Relaxed structures: Sc2NO

Films of Sc2NO were cut with (001), (010) or (110) faces. Each has the bulk's composition, and bare surfaces. Indices refer to the conventional cell of the ordered crystal (C2/c). On the cubic axes of the simpler crystal in which N and O aren't told apart, (001) is of the type {100}, (010) is of the type {110} and (110) is of the type {321}. The in-plane lattice was held at the bulk's, and all atoms relaxed.

Sc2NO (C2/c), relaxed in PBEsol:
{"group": "C2/c", "cell": {"a": 6.276, "b": 12.535, "c": 5.435, "beta": 125.14}, "sites": [["N", "4e", 0, 0.0628, 0.25], ["N", "4e", 0, 0.1879, 0.75], ["O", "4e", 0, 0.3127, 0.25], ["O", "4e", 0, 0.4376, 0.75], ["Sc", "8f", 0.2382, 0.0625, 0.7404], ["Sc", "8f", 0.2449, 0.1876, 0.24]]}

Sc2NO (C2/c), relaxed in r2SCAN+rVV10:
{"group": "C2/c", "cell": {"a": 6.307, "b": 12.595, "c": 5.46, "beta": 125.15}, "sites": [["N", "4e", 0, 0.0629, 0.25], ["N", "4e", 0, 0.188, 0.75], ["O", "4e", 0, 0.3129, 0.25], ["O", "4e", 0, 0.4378, 0.75], ["Sc", "8f", 0.2378, 0.0625, 0.7402], ["Sc", "8f", 0.2448, 0.1876, 0.2397]]}

The (001) surface of Sc2NO (C2/c), 11.1 Å film, relaxed in r2SCAN:
40
Lattice="7.0583 -0.0031 0 -2.8283 5.6535 0 0 0 21.9815" pbc="T T F"
O 3.875 1.066 6.534
O -0.345 2.456 6.537
N 2.462 3.89 6.506
N -1.781 5.328 6.508
Sc 6.032 0.29 6.586
Sc 1.756 1.774 6.59
Sc 4.554 3.229 6.612
Sc 0.348 4.605 6.615
O 6.001 0.361 8.733
O 1.753 1.77 8.732
N 4.574 3.183 8.741
Sc 2.46 3.891 8.741
N 0.352 4.604 8.738
Sc -1.748 5.262 8.741
Sc 3.878 1.067 8.805
Sc -0.383 2.527 8.803
Sc 4.6 3.145 10.948
Sc 0.345 4.604 10.947
Sc 5.971 0.405 11.033
N 3.868 1.066 10.991
Sc 1.758 1.778 11.034
N -0.354 2.488 10.991
O 2.47 3.9 10.991
O -1.783 5.307 10.991
N 5.986 0.361 13.241
Sc 3.875 1.073 13.177
N 1.762 1.784 13.243
Sc -0.34 2.441 13.178
O 4.583 3.195 13.249
Sc 2.457 3.898 13.241
O 0.335 4.604 13.249
Sc -1.798 5.362 13.24
Sc 6.011 0.318 15.369
O 3.872 1.071 15.448
Sc 1.761 1.78 15.367
O -0.374 2.514 15.444
Sc 4.545 3.263 15.396
Sc 0.34 4.604 15.391
N 2.457 3.901 15.476
N -1.765 5.296 15.474

The (001) surface of Sc2NO (C2/c), 11.1 Å film, relaxed in r2SCAN+rVV10:
40
Lattice="7.0427 -0.0028 0 -2.8217 5.6404 0 0 0 21.9815" pbc="T T F"
O 3.866 1.063 6.547
N 2.457 3.882 6.516
N -1.778 5.316 6.518
Sc 6.017 0.292 6.581
Sc 1.752 1.77 6.588
O -0.344 2.451 6.55
Sc 4.545 3.221 6.611
Sc 0.347 4.594 6.614
O 5.987 0.362 8.733
O 1.75 1.766 8.732
N 4.564 3.177 8.742
Sc 2.455 3.883 8.745
N 0.351 4.593 8.74
Sc -1.745 5.253 8.746
Sc 3.87 1.065 8.808
Sc -0.382 2.52 8.806
Sc 4.59 3.139 10.95
Sc 0.344 4.593 10.949
Sc 5.959 0.403 11.032
N 3.86 1.064 10.991
Sc 1.754 1.774 11.032
N -0.353 2.482 10.991
O 2.465 3.892 10.991
O -1.779 5.295 10.991
N 5.973 0.36 13.239
Sc 3.867 1.07 13.174
N 1.758 1.779 13.241
Sc -0.34 2.436 13.175
O 4.574 3.187 13.248
Sc 2.452 3.889 13.236
O 0.335 4.594 13.249
Sc -1.792 5.347 13.236
Sc 5.997 0.319 15.371
O 3.863 1.068 15.435
Sc 1.757 1.776 15.368
O -0.372 2.508 15.431
Sc 4.536 3.253 15.4
Sc 0.34 4.593 15.394
N 2.453 3.891 15.466
N -1.761 5.283 15.464

The (010) surface of Sc2NO (C2/c), 12.5 Å film, relaxed in r2SCAN:
32
Lattice="5.4857 0.0033 0 -1.8334 5.1563 0 0 0 23.9713" pbc="T T F"
Sc 1.265 0.042 6.429
Sc 3.304 2.54 6.429
N -0.458 1.289 6.608
O 1.368 3.869 6.643
O 2.285 1.291 8.049
Sc 0.44 2.624 7.96
N -1.375 3.867 8.01
Sc 2.295 5.114 7.96
O -0.458 1.289 9.65
Sc 3.168 2.601 9.608
N 1.368 3.869 9.623
Sc -0.432 5.137 9.608
N 2.285 1.291 11.2
Sc 0.517 2.589 11.199
O -1.375 3.867 11.21
Sc 2.218 5.149 11.199
Sc 1.434 0.011 12.773
O -0.458 1.289 12.762
Sc 3.135 2.571 12.773
N 1.368 3.869 12.772
N 2.285 1.291 14.348
O -1.375 3.867 14.322
Sc 4.085 0.023 14.363
Sc 0.484 2.559 14.363
O 1.368 3.869 15.923
Sc 1.357 0.046 16.012
N -0.458 1.289 15.961
Sc 3.212 2.535 16.012
O 2.285 1.291 17.329
N -1.375 3.867 17.364
Sc 0.349 2.62 17.542
Sc 2.387 5.118 17.542

The (010) surface of Sc2NO (C2/c), 12.5 Å film, relaxed in PBEsol:
32
Lattice="5.4463 0.0027 0 -1.8208 5.1204 0 0 0 23.9713" pbc="T T F"
Sc 1.295 0.04 6.569
N -0.455 1.28 6.599
Sc 3.241 2.523 6.569
O 1.358 3.842 6.629
Sc 0.436 2.601 7.999
N -1.366 3.84 8.026
Sc 2.279 5.083 7.999
O 2.268 1.281 8.051
Sc 3.151 2.581 9.626
N 1.358 3.842 9.635
Sc -0.436 5.103 9.626
O -0.455 1.28 9.66
N 2.268 1.281 11.216
Sc 0.51 2.572 11.199
O -1.366 3.84 11.227
Sc 2.205 5.111 11.199
O -0.455 1.28 12.745
Sc 1.421 0.012 12.773
Sc 3.115 2.551 12.773
N 1.358 3.842 12.755
Sc 4.061 0.021 14.346
N 2.268 1.281 14.336
Sc 0.475 2.542 14.346
O -1.366 3.84 14.311
N -0.455 1.28 15.945
O 1.358 3.842 15.921
Sc 1.346 0.041 15.972
Sc 3.19 2.522 15.972
O 2.268 1.281 17.342
Sc 0.384 2.6 17.403
N -1.366 3.84 17.372
Sc 2.331 5.083 17.403

The (010) surface of Sc2NO (C2/c), 12.5 Å film, relaxed in r2SCAN+rVV10:
32
Lattice="5.4719 0.0034 0 -1.8287 5.1447 0 0 0 23.9713" pbc="T T F"
Sc 1.267 0.039 6.439
Sc 3.29 2.537 6.439
N -0.457 1.286 6.615
O 1.364 3.86 6.651
Sc 0.439 2.616 7.971
N -1.372 3.859 8.017
Sc 2.289 5.105 7.971
O 2.279 1.288 8.053
Sc 3.161 2.594 9.613
N 1.364 3.86 9.627
Sc -0.432 5.126 9.613
O -0.457 1.286 9.652
N 2.279 1.288 11.201
Sc 0.514 2.583 11.201
O -1.372 3.859 11.212
Sc 2.215 5.137 11.201
Sc 1.428 0.011 12.771
O -0.457 1.286 12.76
Sc 3.13 2.565 12.771
N 1.364 3.86 12.77
N 2.279 1.288 14.344
O -1.372 3.859 14.319
Sc 4.076 0.022 14.359
Sc 0.482 2.554 14.359
O 1.364 3.86 15.918
Sc 1.354 0.043 16.001
N -0.457 1.286 15.955
Sc 3.204 2.532 16.001
O 2.279 1.288 17.321
N -1.372 3.859 17.356
Sc 0.353 2.611 17.533
Sc 2.376 5.109 17.533

The (110) surface of Sc2NO (C2/c), 9.5 Å film, relaxed in r2SCAN:
32
Lattice="5.4726 -0.001 0 -1.8176 6.8203 0 0 0 21.9041" pbc="T T F"
Sc -0.545 3.007 6.633
O 1.376 6.416 6.732
Sc 2.268 4.664 7.098
O 0.349 1.246 7.266
Sc -0.447 6.164 7.549
N 3.249 2.692 7.733
Sc 4.017 0.672 8.222
N 0.454 4.072 8.222
Sc 1.425 2.192 8.818
N 3.172 5.585 8.866
Sc 4.114 3.687 9.425
N 2.25 0.224 9.461
Sc 1.34 5.116 9.998
O 5.005 1.695 10.085
Sc -1.357 6.586 10.613
O 2.273 3.153 10.659
O -0.482 4.617 11.245
Sc 3.149 1.183 11.291
O 2.258 6.074 11.819
Sc 0.451 2.653 11.906
N 1.359 0.725 12.443
Sc 3.15 4.081 12.479
N 4.092 2.183 13.038
Sc 0.366 5.578 13.086
Sc 5.064 0.276 13.682
N 1.337 3.698 13.682
N 4.015 5.077 14.172
Sc 2.238 1.606 14.355
O 1.442 6.524 14.638
Sc -0.477 3.105 14.806
O 0.415 1.353 15.172
Sc 2.336 4.763 15.271

The (110) surface of Sc2NO (C2/c), 9.5 Å film, relaxed in PBEsol:
32
Lattice="5.4345 -0.001 0 -1.8049 6.7728 0 0 0 21.9041" pbc="T T F"
Sc -0.521 2.977 6.668
O 1.365 6.372 6.745
Sc 2.247 4.631 7.146
O 0.354 1.241 7.277
Sc -0.433 6.131 7.614
N 3.231 2.68 7.734
Sc 3.994 0.671 8.248
N 0.45 4.054 8.232
Sc 1.414 2.182 8.848
N 3.15 5.547 8.876
Sc 4.086 3.658 9.444
N 2.232 0.221 9.464
Sc 1.334 5.081 10.017
O 4.97 1.682 10.081
Sc -1.352 6.54 10.624
O 2.261 3.13 10.66
O -0.482 4.586 11.244
Sc 3.131 1.176 11.28
O 2.244 6.033 11.823
Sc 0.445 2.634 11.887
N 1.352 0.722 12.44
Sc 3.127 4.056 12.46
N 4.063 2.168 13.028
Sc 0.365 5.533 13.056
Sc 5.024 0.271 13.656
N 1.328 3.662 13.672
N 3.983 5.035 14.17
Sc 2.212 1.585 14.29
O 1.425 6.474 14.627
Sc -0.468 3.084 14.759
O 0.414 1.344 15.159
Sc 2.3 4.739 15.236

The (110) surface of Sc2NO (C2/c), 9.5 Å film, relaxed in r2SCAN+rVV10:
32
Lattice="5.4601 -0.0012 0 -1.8137 6.8051 0 0 0 21.9041" pbc="T T F"
Sc -0.541 2.997 6.633
O 1.373 6.406 6.737
Sc 2.261 4.652 7.099
O 0.35 1.242 7.272
Sc -0.447 6.151 7.557
N 3.241 2.686 7.736
Sc 4.009 0.672 8.23
N 0.452 4.065 8.227
Sc 1.42 2.188 8.824
N 3.165 5.573 8.87
Sc 4.104 3.678 9.428
N 2.245 0.224 9.465
Sc 1.338 5.103 10.001
O 4.994 1.691 10.085
Sc -1.356 6.571 10.615
O 2.268 3.146 10.66
O -0.481 4.606 11.245
Sc 3.143 1.182 11.289
O 2.253 6.06 11.819
Sc 0.449 2.649 11.903
N 1.356 0.723 12.439
Sc 3.143 4.073 12.477
N 4.082 2.178 13.034
Sc 0.366 5.564 13.08
Sc 5.052 0.274 13.674
N 1.335 3.688 13.677
N 4.006 5.065 14.168
Sc 2.233 1.601 14.347
O 1.436 6.51 14.632
Sc -0.475 3.1 14.805
O 0.414 1.346 15.167
Sc 2.328 4.755 15.271
